Crystal record: Rh2Ni3 (Immm)

The starting structure is a calculated one from the Alexandria database (agm003193740).

Method
Structure relaxed by r2SCAN in our DFT code. Also run on that structure: the hybrid HSE06 (our DFT code). Relaxed separately: PBEsol (our DFT code) and the machine-learned potential PET-OMat-S.

Computing times, on virtual CPUs of a shared AMD EPYC server
Method | k-points | One run
r2SCAN (our DFT code) | 13×13×13 | 2.1 min on 2 CPUs
r2SCAN (VASP) | 13×13×13 | not given
PBEsol (our DFT code) | 13×13×13 | 2.7 min on 1 CPU
r2SCAN+rVV10 (our DFT code) | 13×13×13 | 77 s on 2 CPUs
HSE06 (our DFT code) | 12×12×12 | 1.9 min on 16 CPUs
HSE12s (our DFT code) | 12×12×12 | 1.9 min on 16 CPUs
PET-OMat-S | n/a | under 1 s on 1 CPU
PBEsol+DMFT (w2dynamics) | 14×14×14 | not given
One run is the wall time to compute the 5-atom cell from scratch, at fixed geometry with those k-points, plus any analysis of its bands, orbitals and charges, which differs between methods. DMFT's k-points and times are for primitive cells, which can have fewer atoms, and one run covers its bands and all the iterations of its loop.

r2SCAN tends to overstate a metal's moments. HSE06 tends to make a metal's bands too wide and its moments too large, so a GGA is often nearer to measurement. The density of states is a broadened average over interpolated bands, and can be 20% or more from the value at the Fermi level itself. Bulk Rh2Ni3 was computed with parallel spins. At its relaxed geometry under PBEsol, one antiparallel start ends within 15 meV per magnetic atom, so the true order is left open. That test may not hold for r2SCAN, which finds much larger moments.

Structure
The crystal is orthorhombic (Immm). Its primitive cell in extended XYZ format, in Å:
5
Lattice="-2.6068 0 0 0 3.6045 0 1.3034 -1.8022 -6.4345" pbc="T T T"
Ni 0 0 0
Ni -1.303 1.802 -3.854
Ni 0 0 -2.58
Rh -1.303 1.802 -1.328
Rh 0 0 -5.107

Properties
Property | r2SCAN | HSE06 | PBEsol | PET-OMat-S
Formation energy (eV/atom) | 0.017 | n/a | 0.057 | 0.040
Spin moment per atom (μB) | 0.91 | 1.00 | 0.30 | n/a
Volume per atom (Å³) | 12.09 | n/a | 11.73 | 12.22
Bulk modulus (GPa) | n/a | n/a | 220 | 197
Density of states at E_F (states/eV per atom) | 0.96 | 0.43 | 1.91 | n/a
Shear modulus (GPa) | n/a | n/a | 101 | 93
Debye temperature from elasticity (K) | n/a | n/a | 448 | 432

It has no band gap in r2SCAN, and the states at the Fermi level are mainly Ni d and Rh d. It has none in HSE06 or HSE12s either. Dynamical mean-field theory (PBEsol+DMFT in w2dynamics; U = 8.5 eV and J = 0.93 eV on Ni d; U = 4.5 eV and J = 0.67 eV on Rh d) describes the paramagnet at 600 K. Such results depend on U and J. The paramagnet is a Fermi liquid. It has a mass enhancement of 1.7 and no large unscreened d moment.

Stability
At 0 K, PBEsol finds no imaginary vibration at the zone centre.